Relaxed structures: MgTiCuZn

Hydrostatic pressure was applied to MgTiCuZn. The atoms and the lattice relaxed at each pressure.

MgTiCuZn (F-43m), relaxed in OFR2 (VASP):
{"group": "F-43m", "cell": {"a": 6.189}, "sites": [["Cu", "4c", 0.25, 0.25, 0.25], ["Mg", "4b", 0, 0, 0.5], ["Ti", "4a", 0, 0, 0], ["Zn", "4d", 0.25, 0.25, 0.75]]}

MgTiCuZn (F-43m), at 5 GPa, relaxed in r2SCAN (our DFT code):
{"group": "F-43m", "cell": {"a": 6.131}, "sites": [["Cu", "4c", 0.25, 0.25, 0.25], ["Mg", "4b", 0, 0, 0.5], ["Ti", "4a", 0, 0, 0], ["Zn", "4d", 0.25, 0.25, 0.75]]}

MgTiCuZn (F-43m), at 5 GPa, relaxed in PBEsol (our DFT code):
{"group": "F-43m", "cell": {"a": 6.1}, "sites": [["Cu", "4c", 0.25, 0.25, 0.25], ["Mg", "4b", 0, 0, 0.5], ["Ti", "4a", 0, 0, 0], ["Zn", "4d", 0.25, 0.25, 0.75]]}

MgTiCuZn (F-43m), at 5 GPa, relaxed in LDA (VASP):
{"group": "F-43m", "cell": {"a": 6.036}, "sites": [["Cu", "4c", 0.25, 0.25, 0.25], ["Mg", "4b", 0, 0, 0.5], ["Ti", "4a", 0, 0, 0], ["Zn", "4d", 0.25, 0.25, 0.75]]}

MgTiCuZn (F-43m), at 5 GPa, relaxed in OFR2 (VASP):
{"group": "F-43m", "cell": {"a": 6.098}, "sites": [["Cu", "4c", 0.25, 0.25, 0.25], ["Mg", "4b", 0, 0, 0.5], ["Ti", "4a", 0, 0, 0], ["Zn", "4d", 0.25, 0.25, 0.75]]}

MgTiCuZn (F-43m), at 5 GPa, relaxed in HSE06 (our DFT code):
{"group": "F-43m", "cell": {"a": 6.163}, "sites": [["Cu", "4c", 0.25, 0.25, 0.25], ["Mg", "4b", 0, 0, 0.5], ["Ti", "4a", 0, 0, 0], ["Zn", "4d", 0.25, 0.25, 0.75]]}

MgTiCuZn (F-43m), at 10 GPa, relaxed in r2SCAN (our DFT code):
{"group": "F-43m", "cell": {"a": 6.055}, "sites": [["Cu", "4c", 0.25, 0.25, 0.25], ["Mg", "4b", 0, 0, 0.5], ["Ti", "4a", 0, 0, 0], ["Zn", "4d", 0.25, 0.25, 0.75]]}

MgTiCuZn (F-43m), at 10 GPa, relaxed in PBEsol (our DFT code):
{"group": "F-43m", "cell": {"a": 6.024}, "sites": [["Cu", "4c", 0.25, 0.25, 0.25], ["Mg", "4b", 0, 0, 0.5], ["Ti", "4a", 0, 0, 0], ["Zn", "4d", 0.25, 0.25, 0.75]]}

MgTiCuZn (F-43m), at 10 GPa, relaxed in LDA (VASP):
{"group": "F-43m", "cell": {"a": 5.967}, "sites": [["Cu", "4c", 0.25, 0.25, 0.25], ["Mg", "4b", 0, 0, 0.5], ["Ti", "4a", 0, 0, 0], ["Zn", "4d", 0.25, 0.25, 0.75]]}

MgTiCuZn (F-43m), at 10 GPa, relaxed in OFR2 (VASP):
{"group": "F-43m", "cell": {"a": 6.024}, "sites": [["Cu", "4c", 0.25, 0.25, 0.25], ["Mg", "4b", 0, 0, 0.5], ["Ti", "4a", 0, 0, 0], ["Zn", "4d", 0.25, 0.25, 0.75]]}

MgTiCuZn (F-43m), at 10 GPa, relaxed in HSE06 (our DFT code):
{"group": "F-43m", "cell": {"a": 6.082}, "sites": [["Cu", "4c", 0.25, 0.25, 0.25], ["Mg", "4b", 0, 0, 0.5], ["Ti", "4a", 0, 0, 0], ["Zn", "4d", 0.25, 0.25, 0.75]]}

MgTiCuZn (F-43m), at 15 GPa, relaxed in r2SCAN (our DFT code):
{"group": "F-43m", "cell": {"a": 5.989}, "sites": [["Cu", "4c", 0.25, 0.25, 0.25], ["Mg", "4b", 0, 0, 0.5], ["Ti", "4a", 0, 0, 0], ["Zn", "4d", 0.25, 0.25, 0.75]]}

MgTiCuZn (F-43m), at 15 GPa, relaxed in PBEsol (our DFT code):
{"group": "F-43m", "cell": {"a": 5.96}, "sites": [["Cu", "4c", 0.25, 0.25, 0.25], ["Mg", "4b", 0, 0, 0.5], ["Ti", "4a", 0, 0, 0], ["Zn", "4d", 0.25, 0.25, 0.75]]}

MgTiCuZn (F-43m), at 15 GPa, relaxed in LDA (VASP):
{"group": "F-43m", "cell": {"a": 5.907}, "sites": [["Cu", "4c", 0.25, 0.25, 0.25], ["Mg", "4b", 0, 0, 0.5], ["Ti", "4a", 0, 0, 0], ["Zn", "4d", 0.25, 0.25, 0.75]]}

MgTiCuZn (F-43m), at 15 GPa, relaxed in OFR2 (VASP):
{"group": "F-43m", "cell": {"a": 5.961}, "sites": [["Cu", "4c", 0.25, 0.25, 0.25], ["Mg", "4b", 0, 0, 0.5], ["Ti", "4a", 0, 0, 0], ["Zn", "4d", 0.25, 0.25, 0.75]]}

MgTiCuZn (F-43m), at 15 GPa, relaxed in HSE06 (our DFT code):
{"group": "F-43m", "cell": {"a": 6.013}, "sites": [["Cu", "4c", 0.25, 0.25, 0.25], ["Mg", "4b", 0, 0, 0.5], ["Ti", "4a", 0, 0, 0], ["Zn", "4d", 0.25, 0.25, 0.75]]}

MgTiCuZn (F-43m), at 20 GPa, relaxed in r2SCAN (our DFT code):
{"group": "F-43m", "cell": {"a": 5.932}, "sites": [["Cu", "4c", 0.25, 0.25, 0.25], ["Mg", "4b", 0, 0, 0.5], ["Ti", "4a", 0, 0, 0], ["Zn", "4d", 0.25, 0.25, 0.75]]}

MgTiCuZn (F-43m), at 20 GPa, relaxed in PBEsol (our DFT code):
{"group": "F-43m", "cell": {"a": 5.903}, "sites": [["Cu", "4c", 0.25, 0.25, 0.25], ["Mg", "4b", 0, 0, 0.5], ["Ti", "4a", 0, 0, 0], ["Zn", "4d", 0.25, 0.25, 0.75]]}

MgTiCuZn (F-43m), at 20 GPa, relaxed in LDA (VASP):
{"group": "F-43m", "cell": {"a": 5.854}, "sites": [["Cu", "4c", 0.25, 0.25, 0.25], ["Mg", "4b", 0, 0, 0.5], ["Ti", "4a", 0, 0, 0], ["Zn", "4d", 0.25, 0.25, 0.75]]}

MgTiCuZn (F-43m), at 20 GPa, relaxed in OFR2 (VASP):
{"group": "F-43m", "cell": {"a": 5.907}, "sites": [["Cu", "4c", 0.25, 0.25, 0.25], ["Mg", "4b", 0, 0, 0.5], ["Ti", "4a", 0, 0, 0], ["Zn", "4d", 0.25, 0.25, 0.75]]}

MgTiCuZn (F-43m), at 20 GPa, relaxed in HSE06 (our DFT code):
{"group": "F-43m", "cell": {"a": 5.953}, "sites": [["Cu", "4c", 0.25, 0.25, 0.25], ["Mg", "4b", 0, 0, 0.5], ["Ti", "4a", 0, 0, 0], ["Zn", "4d", 0.25, 0.25, 0.75]]}
